Relaxed structures: Hf3Zr2CN4

One point defect at a time was put into Hf3Zr2CN4: C-on-N antisite (next to 6 Hf); Hf vacancy (site 1 of 2); N interstitial. The perfect cell has 30 atoms. Its lattice was held, and the atoms relaxed.

Hf3Zr2CN4 (C2/m), relaxed in PBEsol:
{"group": "C2/m", "cell": {"a": 5.575, "b": 3.219, "c": 13.241, "beta": 98.07}, "sites": [["C", "2d", 0, 0.5, 0.5], ["Hf", "2a", 0, 0, 0], ["Hf", "4i", 0.1012, 0.5, 0.8033], ["N", "4i", 0.0973, 0, 0.2918], ["N", "4i", 0.1997, 0.5, 0.099], ["Zr", "4i", 0.2001, 0, 0.6003]]}

A neutral C-on-N antisite (next to 6 Hf) in Hf3Zr2CN4 (C2/m), 30-atom cell, relaxed in PBEsol:
30
Lattice="0 5.5753 0 4.8284 2.7877 0 -1.6095 -0.9292 -13.1095" pbc="T T T"
N 0 0 -11.815
N 1.61 2.787 -11.815
C 3.219 5.575 -11.814
Hf -0.021 3.705 -10.53
Hf 3.22 3.74 -10.528
Hf 1.63 6.494 -10.528
N -0.004 1.861 -9.263
N 1.614 4.649 -9.264
N 3.219 7.429 -9.263
Zr -0.001 0 -7.868
Zr 1.609 2.787 -7.868
Zr 3.219 5.575 -7.851
C 1.609 0.929 -6.553
C 0.001 3.718 -6.552
C 3.219 3.716 -6.553
Zr 0.001 1.858 -5.237
Zr 3.219 1.86 -5.237
Zr 1.609 4.646 -5.237
N 0 0.002 -3.83
N 1.611 2.787 -3.83
N 3.216 5.574 -3.83
Hf 1.609 0.929 -2.584
Hf 0 3.717 -2.6
Hf 3.219 3.716 -2.584
N 0 1.862 -1.313
N 1.607 4.645 -1.313
N 3.222 7.432 -1.313
Hf 1.592 2.797 -0.002
Hf 3.237 5.586 -0.001
Hf 4.828 8.343 -0.002

A neutral Hf vacancy (site 1 of 2) in Hf3Zr2CN4 (C2/m), 30-atom cell, relaxed in PBEsol:
29
Lattice="0 5.5753 0 4.8284 2.7877 0 -1.6095 -0.9292 -13.1095" pbc="T T T"
Hf -0.054 1.827 -13.073
Hf 3.22 1.922 -13.072
Hf 1.665 4.615 -13.072
N 1.534 2.744 -11.87
N 0.077 5.532 -11.871
N 3.219 5.664 -11.871
Hf 1.609 0.93 -10.493
Hf 0 3.716 -10.493
N 0.104 1.918 -9.248
N 1.506 4.706 -9.244
N 3.219 7.314 -9.244
Zr -0.033 0.017 -7.907
Zr 1.641 2.806 -7.907
Zr 3.217 5.539 -7.907
C 1.607 0.929 -6.569
C -0.001 3.715 -6.569
C 3.221 3.718 -6.557
Zr 0.003 1.86 -5.269
Zr 1.608 4.648 -5.244
Zr 3.22 7.431 -5.244
N -0.004 0.005 -3.83
N 1.61 2.788 -3.83
N 3.221 5.569 -3.83
Hf 1.59 0.94 -2.573
Hf -0.001 3.694 -2.573
Hf 3.238 3.728 -2.57
N -0.001 1.858 -1.292
N 3.219 1.86 -1.278
N 1.611 4.646 -1.278

A neutral N interstitial in Hf3Zr2CN4 (C2/m), 30-atom cell, relaxed in PBEsol:
31
Lattice="0 5.5753 0 4.8284 2.7877 0 -1.6095 -0.9292 -13.1095" pbc="T T T"
Hf 0.003 1.858 -13.104
Hf 3.219 1.858 -13.095
N 1.649 2.768 -11.832
N 3.258 5.549 -11.831
N 0.045 5.55 -11.831
Hf 0.075 3.661 -10.572
Hf 3.289 3.675 -10.551
Hf 1.695 6.469 -10.572
N 0.107 1.842 -9.321
N 1.757 4.561 -9.337
N 3.287 7.351 -9.322
Zr 0.24 5.438 -8.054
Zr 1.648 2.734 -7.874
Zr 3.284 5.573 -7.876
N 3.604 3.499 -7.081
C 1.603 0.978 -6.541
C -0.046 3.697 -6.542
C 2.827 3.941 -6.166
Zr -0.057 1.906 -5.216
Zr 3.147 1.88 -5.213
Zr 1.401 4.764 -5.079
N -0.126 0.073 -3.76
N 1.496 2.797 -3.778
N 3.154 5.665 -3.777
Hf 1.537 0.976 -2.53
Hf -0.077 3.755 -2.532
Hf 3.145 3.762 -2.547
N -0.035 1.876 -1.275
N 3.186 1.881 -1.273
N 1.571 4.667 -1.266
Hf 3.225 5.57 -0.005
